Relaxed structures: ScAuIn

The outermost plane of In on both faces of a (11-20) film of ScAuIn was replaced by Mg, Al or Ga. The film has 12 atoms in its cell. They relaxed, at the in-plane lattice that an earlier step gave it.

A (11-20) film of ScAuIn, about 9 Å thick, relaxed in PBEsol (our DFT code):
12
Lattice="3.1954 0 0 0 8.0607 0 0 0 19.981" pbc="T T F"
In 1.598 6.643 6.035
Au 1.598 1.4 6.598
Sc 0 3.935 6.681
Sc 0 8.038 8.493
Au 1.598 5.447 8.6
In 1.598 2.751 9.052
In 1.598 6.781 10.929
Au 1.598 1.416 11.381
Sc 0 4.008 11.488
Sc 0 7.965 13.3
Au 1.598 5.43 13.383
In 1.598 2.612 13.946

A (11-20) film of ScAuIn, about 9 Å thick, relaxed in r2SCAN (GPAW):
12
Lattice="3.1954 0 0 0 8.0607 0 0 0 19.981" pbc="T T F"
In 1.598 6.626 5.938
Au 1.598 1.441 6.487
Sc 0 3.916 6.601
Sc 0 8.03 8.386
Au 1.598 5.457 8.543
In 1.598 2.741 9.062
In 1.598 6.771 10.919
Au 1.598 1.426 11.438
Sc 0 4 11.595
Sc 0 7.947 13.38
Au 1.598 5.472 13.494
In 1.598 2.596 14.043

A (11-20) film of ScAuIn, about 9 Å thick, with Mg for the outermost In, relaxed in PBEsol (our DFT code):
12
Lattice="3.1954 0 0 0 8.0607 0 0 0 20.9125" pbc="T T F"
Mg 1.598 6.722 6.443
Au 1.598 1.356 7.076
Sc 0 3.753 7.26
Au 1.598 5.502 8.865
Sc 0 0.049 8.965
In 1.598 2.769 9.635
In 1.598 6.8 11.278
Sc 0 4.08 11.947
Au 1.598 1.471 12.047
Sc 0 7.783 13.652
Au 1.598 5.387 13.837
Mg 1.598 2.691 14.469

A (11-20) film of ScAuIn, about 9 Å thick, with Mg for the outermost In, relaxed in r2SCAN (GPAW):
12
Lattice="3.1954 0 0 0 8.0607 0 0 0 20.9125" pbc="T T F"
Mg 1.598 6.67 6.316
Au 1.598 1.348 6.916
Sc 0 3.739 7.201
Sc 0 0.07 8.845
Au 1.598 5.535 8.79
In 1.598 2.789 9.662
In 1.598 6.819 11.251
Au 1.598 1.505 12.123
Sc 0 4.101 12.068
Sc 0 7.769 13.712
Au 1.598 5.378 13.997
Mg 1.598 2.64 14.596

A (11-20) film of ScAuIn, about 9 Å thick, with Al for the outermost In, relaxed in PBEsol (our DFT code):
12
Lattice="3.1954 0 0 0 8.0607 0 0 0 20.9125" pbc="T T F"
Al 1.598 6.639 6.83
Au 1.598 1.168 7.132
Sc 0 4.09 7.137
Sc 0 8.045 9.134
Au 1.598 5.497 9.183
In 1.598 2.774 9.373
In 1.598 6.804 11.539
Au 1.598 1.467 11.729
Sc 0 4.015 11.778
Sc 0 0.06 13.775
Au 1.598 5.198 13.781
Al 1.598 2.609 14.083

A (11-20) film of ScAuIn, about 9 Å thick, with Al for the outermost In, relaxed in r2SCAN (GPAW):
12
Lattice="3.1954 0 0 0 8.0607 0 0 0 20.9125" pbc="T T F"
Al 1.598 6.631 6.745
Au 1.598 1.257 7.032
Sc 0 4.043 7.049
Sc 0 8.022 9.004
Au 1.598 5.495 9.122
In 1.598 2.765 9.405
In 1.598 6.795 11.507
Au 1.598 1.464 11.79
Sc 0 3.992 11.908
Sc 0 0.012 13.863
Au 1.598 5.288 13.88
Al 1.598 2.601 14.168

A (11-20) film of ScAuIn, about 9 Å thick, with Ga for the outermost In, relaxed in PBEsol (our DFT code):
12
Lattice="3.1954 0 0 0 8.0607 0 0 0 20.9125" pbc="T T F"
Ga 1.598 6.61 6.835
Au 1.598 1.114 7.132
Sc 0 4.254 7.166
Sc 0 7.985 9.141
In 1.598 2.765 9.291
Au 1.598 5.485 9.287
Au 1.598 1.455 11.626
In 1.598 6.795 11.622
Sc 0 3.954 11.771
Sc 0 0.224 13.747
Au 1.598 5.145 13.78
Ga 1.598 2.579 14.077

A (11-20) film of ScAuIn, about 9 Å thick, with Ga for the outermost In, relaxed in r2SCAN (GPAW):
12
Lattice="3.1954 0 0 0 8.0607 0 0 0 20.9125" pbc="T T F"
Ga 1.598 6.609 6.751
Au 1.598 1.237 7.03
Sc 0 4.173 7.068
Sc 0 7.966 8.992
Au 1.598 5.476 9.213
In 1.598 2.752 9.343
In 1.598 6.783 11.569
Au 1.598 1.446 11.699
Sc 0 3.936 11.921
Sc 0 0.142 13.844
Au 1.598 5.268 13.883
Ga 1.598 2.578 14.162
